Relaxed structures: PdCu4In

In PdCu4In, one In atom in 4 was replaced by Mg, Ga or Sn. All runs used one cell of 24 atoms, in which the atoms and the lattice relaxed.

PdCu4In (F-43m), relaxed in PBEsol:
{"group": "F-43m", "cell": {"a": 6.836}, "sites": [["Cu", "16e", 0.1253, 0.1253, 0.3747], ["In", "4d", 0.25, 0.25, 0.75], ["Pd", "4a", 0, 0, 0]]}

PdCu4In (F-43m), relaxed in r2SCAN+SOC:
{"group": "F-43m", "cell": {"a": 6.869}, "sites": [["Cu", "16e", 0.1253, 0.1253, 0.3747], ["In", "4d", 0.25, 0.25, 0.75], ["Pd", "4a", 0, 0, 0]]}

PdCu4In (F-43m), relaxed in HSE06:
{"group": "F-43m", "cell": {"a": 6.934}, "sites": [["Cu", "16e", 0.1252, 0.1252, 0.3748], ["In", "4d", 0.25, 0.25, 0.75], ["Pd", "4a", 0, 0, 0]]}

PdCu4In (F-43m), relaxed in HSE12:
{"group": "F-43m", "cell": {"a": 6.931}, "sites": [["Cu", "16e", 0.1252, 0.1252, 0.3748], ["In", "4d", 0.25, 0.25, 0.75], ["Pd", "4a", 0, 0, 0]]}

Mg substituting for In in PdCu4In (F-43m), 1 in 4, relaxed in r2SCAN:
{"group": "P-43m", "cell": {"a": 6.858}, "sites": [["Cu", "4e", 0.125, 0.125, 0.125], ["Cu", "12i", 0.1254, 0.3757, 0.3757], ["In", "3d", 0, 0, 0.5], ["Mg", "1b", 0.5, 0.5, 0.5], ["Pd", "4e", 0.2521, 0.2521, 0.7479]]}

Mg substituting for In in PdCu4In (F-43m), 1 in 4, relaxed in PBEsol:
{"group": "P-43m", "cell": {"a": 6.825}, "sites": [["Cu", "4e", 0.125, 0.125, 0.125], ["Cu", "12i", 0.1254, 0.3757, 0.3757], ["In", "3d", 0, 0, 0.5], ["Mg", "1b", 0.5, 0.5, 0.5], ["Pd", "4e", 0.2516, 0.2516, 0.7484]]}

Mg substituting for In in PdCu4In (F-43m), 1 in 4, relaxed in r2SCAN+SOC:
{"group": "P-43m", "cell": {"a": 6.857}, "sites": [["Cu", "4e", 0.125, 0.125, 0.125], ["Cu", "12i", 0.1255, 0.3757, 0.3757], ["In", "3d", 0, 0, 0.5], ["Mg", "1b", 0.5, 0.5, 0.5], ["Pd", "4e", 0.252, 0.252, 0.748]]}

Mg substituting for In in PdCu4In (F-43m), 1 in 4, relaxed in HSE06:
{"group": "P-43m", "cell": {"a": 6.926}, "sites": [["Cu", "4e", 0.1251, 0.1251, 0.1251], ["Cu", "12i", 0.1252, 0.3755, 0.3755], ["In", "3d", 0, 0, 0.5], ["Mg", "1b", 0.5, 0.5, 0.5], ["Pd", "4e", 0.2515, 0.2515, 0.7485]]}

Ga substituting for In in PdCu4In (F-43m), 1 in 4, relaxed in r2SCAN:
{"group": "P-43m", "cell": {"a": 6.84}, "sites": [["Cu", "4e", 0.1251, 0.1251, 0.1251], ["Cu", "12i", 0.1275, 0.3767, 0.3767], ["Ga", "1b", 0.5, 0.5, 0.5], ["In", "3d", 0, 0, 0.5], ["Pd", "4e", 0.253, 0.253, 0.747]]}

Ga substituting for In in PdCu4In (F-43m), 1 in 4, relaxed in PBEsol:
{"group": "P-43m", "cell": {"a": 6.808}, "sites": [["Cu", "4e", 0.1251, 0.1251, 0.1251], ["Cu", "12i", 0.1272, 0.3765, 0.3765], ["Ga", "1b", 0.5, 0.5, 0.5], ["In", "3d", 0, 0, 0.5], ["Pd", "4e", 0.2533, 0.2533, 0.7467]]}

Ga substituting for In in PdCu4In (F-43m), 1 in 4, relaxed in r2SCAN+SOC:
{"group": "P-43m", "cell": {"a": 6.839}, "sites": [["Cu", "4e", 0.1251, 0.1251, 0.1251], ["Cu", "12i", 0.1275, 0.3766, 0.3766], ["Ga", "1b", 0.5, 0.5, 0.5], ["In", "3d", 0, 0, 0.5], ["Pd", "4e", 0.2532, 0.2532, 0.7468]]}

Ga substituting for In in PdCu4In (F-43m), 1 in 4, relaxed in HSE06:
{"group": "P-43m", "cell": {"a": 6.905}, "sites": [["Cu", "4e", 0.1252, 0.1252, 0.1252], ["Cu", "12i", 0.1274, 0.3765, 0.3765], ["Ga", "1b", 0.5, 0.5, 0.5], ["In", "3d", 0, 0, 0.5], ["Pd", "4e", 0.2532, 0.2532, 0.7468]]}

Sn substituting for In in PdCu4In (F-43m), 1 in 4, relaxed in r2SCAN:
{"group": "P-43m", "cell": {"a": 6.875}, "sites": [["Cu", "4e", 0.1249, 0.1249, 0.1249], ["Cu", "12i", 0.1248, 0.3755, 0.3755], ["In", "3d", 0, 0, 0.5], ["Pd", "4e", 0.2472, 0.2472, 0.7528], ["Sn", "1b", 0.5, 0.5, 0.5]]}

Sn substituting for In in PdCu4In (F-43m), 1 in 4, relaxed in PBEsol:
{"group": "P-43m", "cell": {"a": 6.842}, "sites": [["Cu", "4e", 0.1248, 0.1248, 0.1248], ["Cu", "12i", 0.1245, 0.3754, 0.3754], ["In", "3d", 0, 0, 0.5], ["Pd", "4e", 0.2477, 0.2477, 0.7523], ["Sn", "1b", 0.5, 0.5, 0.5]]}

Sn substituting for In in PdCu4In (F-43m), 1 in 4, relaxed in r2SCAN+SOC:
{"group": "P-43m", "cell": {"a": 6.874}, "sites": [["Cu", "4e", 0.1249, 0.1249, 0.1249], ["Cu", "12i", 0.1248, 0.3755, 0.3755], ["In", "3d", 0, 0, 0.5], ["Pd", "4e", 0.2473, 0.2473, 0.7527], ["Sn", "1b", 0.5, 0.5, 0.5]]}

Sn substituting for In in PdCu4In (F-43m), 1 in 4, relaxed in HSE06:
{"group": "P-43m", "cell": {"a": 6.941}, "sites": [["Cu", "4e", 0.1252, 0.1252, 0.1252], ["Cu", "12i", 0.1252, 0.3757, 0.3757], ["In", "3d", 0, 0, 0.5], ["Pd", "4e", 0.2458, 0.2458, 0.7542], ["Sn", "1b", 0.5, 0.5, 0.5]]}

Sn substituting for In in PdCu4In (F-43m), 1 in 4, relaxed in HSE12:
{"group": "P-43m", "cell": {"a": 6.938}, "sites": [["Cu", "4e", 0.1253, 0.1253, 0.1253], ["Cu", "12i", 0.1254, 0.3758, 0.3758], ["In", "3d", 0, 0, 0.5], ["Pd", "4e", 0.2453, 0.2453, 0.7547], ["Sn", "1b", 0.5, 0.5, 0.5]]}
